Relaxed structures: Sr2Au

Biaxial strain was applied to Sr2Au in the (010) plane. Positive strain is tensile. The atoms and the rest of the lattice relaxed, so that the only stress is the imposed one.

Sr2Au (Pnnm), relaxed in LDA (GPAW):
{"group": "Pnnm", "cell": {"a": 7.045, "b": 7.356, "c": 4.418}, "sites": [["Au", "2a", 0, 0, 0], ["Sr", "4g", 0.24, 0.832, 0.5]]}

Sr2Au (Pnnm), relaxed in OFR2 (VASP):
{"group": "Pnnm", "cell": {"a": 7.171, "b": 7.509, "c": 4.479}, "sites": [["Au", "2a", 0, 0, 0], ["Sr", "4g", 0.2378, 0.8292, 0.5]]}

Sr2Au (Pnnm), relaxed in HSE06 (our DFT code):
{"group": "Pnnm", "cell": {"a": 7.272, "b": 7.567, "c": 4.646}, "sites": [["Au", "2a", 0, 0, 0], ["Sr", "4g", 0.2329, 0.8277, 0.5]]}

Sr2Au (Pnnm), -1.2% biaxial strain in the (010) plane, relaxed in r2SCAN (our DFT code):
{"group": "Pnnm", "cell": {"a": 7.164, "b": 7.673, "c": 4.477}, "sites": [["Au", "2a", 0, 0, 0], ["Sr", "4g", 0.2403, 0.8295, 0.5]]}

Sr2Au (Pnnm), -1.2% biaxial strain in the (010) plane, relaxed in PBEsol (our DFT code):
{"group": "Pnnm", "cell": {"a": 7.056, "b": 7.576, "c": 4.41}, "sites": [["Au", "2a", 0, 0, 0], ["Sr", "4g", 0.2432, 0.8312, 0.5]]}

Sr2Au (Pnnm), -1.2% biaxial strain in the (010) plane, relaxed in OFR2 (VASP):
{"group": "Pnnm", "cell": {"a": 7.091, "b": 7.598, "c": 4.423}, "sites": [["Au", "2a", 0, 0, 0], ["Sr", "4g", 0.2424, 0.8304, 0.5]]}

Sr2Au (Pnnm), -1.2% biaxial strain in the (010) plane, relaxed in r2SCAN+SOC (our DFT code):
{"group": "Pnnm", "cell": {"a": 7.169, "b": 7.63, "c": 4.479}, "sites": [["Au", "2a", 0, 0, 0], ["Sr", "4g", 0.238, 0.8284, 0.5]]}

Sr2Au (Pnnm), -1.2% biaxial strain in the (010) plane, relaxed in HSE06 (our DFT code):
{"group": "Pnnm", "cell": {"a": 7.183, "b": 7.652, "c": 4.591}, "sites": [["Au", "2a", 0, 0, 0], ["Sr", "4g", 0.2378, 0.8296, 0.5]]}

Sr2Au (Pnnm), +1.2% biaxial strain in the (010) plane, relaxed in r2SCAN (our DFT code):
{"group": "Pnnm", "cell": {"a": 7.338, "b": 7.498, "c": 4.586}, "sites": [["Au", "2a", 0, 0, 0], ["Sr", "4g", 0.2297, 0.8248, 0.5]]}

Sr2Au (Pnnm), +1.2% biaxial strain in the (010) plane, relaxed in PBEsol (our DFT code):
{"group": "Pnnm", "cell": {"a": 7.227, "b": 7.39, "c": 4.517}, "sites": [["Au", "2a", 0, 0, 0], ["Sr", "4g", 0.2345, 0.8292, 0.5]]}

Sr2Au (Pnnm), +1.2% biaxial strain in the (010) plane, relaxed in r2SCAN+SOC (our DFT code):
{"group": "Pnnm", "cell": {"a": 7.343, "b": 7.453, "c": 4.588}, "sites": [["Au", "2a", 0, 0, 0], ["Sr", "4g", 0.2265, 0.8227, 0.5]]}

Sr2Au (Pnnm), +1.2% biaxial strain in the (010) plane, relaxed in HSE06 (our DFT code):
{"group": "Pnnm", "cell": {"a": 7.357, "b": 7.484, "c": 4.702}, "sites": [["Au", "2a", 0, 0, 0], ["Sr", "4g", 0.2274, 0.8248, 0.5]]}

Sr2Au (Pnnm), +2.4% biaxial strain in the (010) plane, relaxed in r2SCAN (our DFT code):
{"group": "Pnnm", "cell": {"a": 7.407, "b": 7.425, "c": 4.64}, "sites": [["Au", "2a", 0, 0, 0], ["Sr", "4g", 0.1815, 0.7789, 0.5]]}

Sr2Au (Pnnm), +2.4% biaxial strain in the (010) plane, relaxed in PBEsol (our DFT code):
{"group": "Pnnm", "cell": {"a": 7.291, "b": 7.313, "c": 4.57}, "sites": [["Au", "2a", 0, 0, 0], ["Sr", "4g", 0.1726, 0.7705, 0.5]]}

Sr2Au (Pnnm), +2.4% biaxial strain in the (010) plane, relaxed in LDA (GPAW):
{"group": "Pnnm", "cell": {"a": 7.164, "b": 7.216, "c": 4.524}, "sites": [["Au", "2a", 0, 0, 0], ["Sr", "4g", 0.1715, 0.7699, 0.5]]}

Sr2Au (Pnnm), +2.4% biaxial strain in the (010) plane, relaxed in OFR2 (VASP):
{"group": "Pnnm", "cell": {"a": 7.33, "b": 7.35, "c": 4.584}, "sites": [["Au", "2a", 0, 0, 0], ["Sr", "4g", 0.1775, 0.7745, 0.5]]}

Sr2Au (Pnnm), +2.4% biaxial strain in the (010) plane, relaxed in r2SCAN+SOC (our DFT code):
{"group": "Pnnm", "cell": {"a": 7.362, "b": 7.43, "c": 4.642}, "sites": [["Au", "2a", 0, 0, 0], ["Sr", "4g", 0.1853, 0.7837, 0.5]]}

Sr2Au (Pnnm), +2.4% biaxial strain in the (010) plane, relaxed in HSE06 (our DFT code):
{"group": "Pnnm", "cell": {"a": 7.399, "b": 7.445, "c": 4.758}, "sites": [["Au", "2a", 0, 0, 0], ["Sr", "4g", 0.1816, 0.7811, 0.5]]}

Sr2Au (Pnnm), +2.4% biaxial strain in the (010) plane, other dimensions held, relaxed in r2SCAN (our DFT code):
{"group": "Pnnm", "cell": {"a": 7.425, "b": 7.587, "c": 4.64}, "sites": [["Au", "2a", 0, 0, 0], ["Sr", "4g", 0.2218, 0.8183, 0.5]]}

Sr2Au (Pnnm), +2.4% biaxial strain in the (010) plane, other dimensions held, relaxed in PBEsol (our DFT code):
{"group": "Pnnm", "cell": {"a": 7.313, "b": 7.485, "c": 4.57}, "sites": [["Au", "2a", 0, 0, 0], ["Sr", "4g", 0.2264, 0.8225, 0.5]]}

Sr2Au (Pnnm), +2.4% biaxial strain in the (010) plane, other dimensions held, relaxed in OFR2 (VASP):
{"group": "Pnnm", "cell": {"a": 7.35, "b": 7.51, "c": 4.584}, "sites": [["Au", "2a", 0, 0, 0], ["Sr", "4g", 0.2247, 0.8205, 0.5]]}

Sr2Au (Pnnm), +2.4% biaxial strain in the (010) plane, other dimensions held, relaxed in r2SCAN+SOC (our DFT code):
{"group": "Pnnm", "cell": {"a": 7.43, "b": 7.54, "c": 4.642}, "sites": [["Au", "2a", 0, 0, 0], ["Sr", "4g", 0.2173, 0.8148, 0.5]]}

Sr2Au (Pnnm), +2.4% biaxial strain in the (010) plane, other dimensions held, relaxed in HSE06 (our DFT code):
{"group": "Pnnm", "cell": {"a": 7.445, "b": 7.567, "c": 4.758}, "sites": [["Au", "2a", 0, 0, 0], ["Sr", "4g", 0.2198, 0.8183, 0.5]]}
